Monoclinic Pb2BiPS6 from first principles

This crystal was derived from Ba2BiSbS6 (C2/m; itself made from Ba2BiSbO6 by substitution) by replacing Ba by Pb, then replacing Sb by P.

How was it computed?
We optimised the atoms and lattice with plane-wave PBE in VASP, keeping the symmetry. We then ran r2SCAN+rVV10 (VASP) on the result. For comparison we relaxed it with the machine-learned potential PET-OMat-S.

Computing times, on virtual CPUs of a shared server
Method | k-points | One run
PBE (VASP) | 6×6×6 | 3.6 min on 2 CPUs
r2SCAN+rVV10 (VASP) | 6×6×6 | 6 min on 4 CPUs
PET-OMat-S | n/a | under 1 s on 1 CPU
One run is the wall time to compute the 10-atom cell from scratch, at fixed geometry with those k-points, plus any analysis of its bands, orbitals and charges, which differs between methods.

A machine-learned potential finds that this structure, once disturbed, distorts and gains at least 185 meV per atom. The density of states is a broadened average over interpolated bands, and can be 20% or more from the value at the Fermi level itself. The orbitals' densities at the program's own Fermi level add up to more than the PBE density of states. Two such values in three are over 10% too low, and some by half. The formation energy's elemental references include orthorhombic P and the S8 molecule.

Where are the atoms?
The crystal is monoclinic (C2/m). Its primitive cell in POSCAR format:
Pb2BiPS6
1.0
5.7431 -3.421 0.071
5.7431 3.421 0.071
-3.7764 0 5.9835
S P Pb Bi
6 1 2 1
Direct
0.6674 0.1987 0.6554
0.8013 0.3326 0.3446
0.3326 0.8013 0.3446
0.1987 0.6674 0.6554
0.2861 0.2861 0.183
0.7139 0.7139 0.817
0.5 0.5 0.5
0.7592 0.7592 0.2885
0.2408 0.2408 0.7115
0 0 0

What is known of its stability?
At 0 K, PET-OMat-S finds it unstable, with imaginary vibration at the zone centre (down to 93i cm⁻¹).

What does the calculation predict?
Formation energy (eV/atom): PBE gives −0.124, PET-OMat-S gives −0.135
Volume per atom (Å³): PBE gives 23.70, PET-OMat-S gives 23.64
Density of states at E_F (states/eV per atom): PBE gives 0.23, r2SCAN+rVV10 gives 0.16

It has no band gap in PBE, and the states at the Fermi level are mainly S p.